Relaxed structures: Cu2O

In Cu2O, every Cu atom was replaced by Ag, In or Au. Each began in the structure of Cu2O, and the atoms and the lattice relaxed within its symmetry.

Au2O (Pn-3m), relaxed in r2SCAN (VASP):
{"group": "Pn-3m", "origin": 2, "cell": {"a": 4.732}, "sites": [["Au", "4c", 0, 0, 0.5], ["O", "2a", 0.25, 0.25, 0.25]]}

Au2O (Pn-3m), relaxed in PBEsol (VASP):
{"group": "Pn-3m", "origin": 2, "cell": {"a": 4.687}, "sites": [["Au", "4c", 0, 0, 0.5], ["O", "2a", 0.25, 0.25, 0.25]]}

Au2O (Pn-3m), relaxed in LDA (GPAW):
{"group": "Pn-3m", "origin": 2, "cell": {"a": 4.679}, "sites": [["Au", "4c", 0, 0, 0.5], ["O", "2a", 0.25, 0.25, 0.25]]}
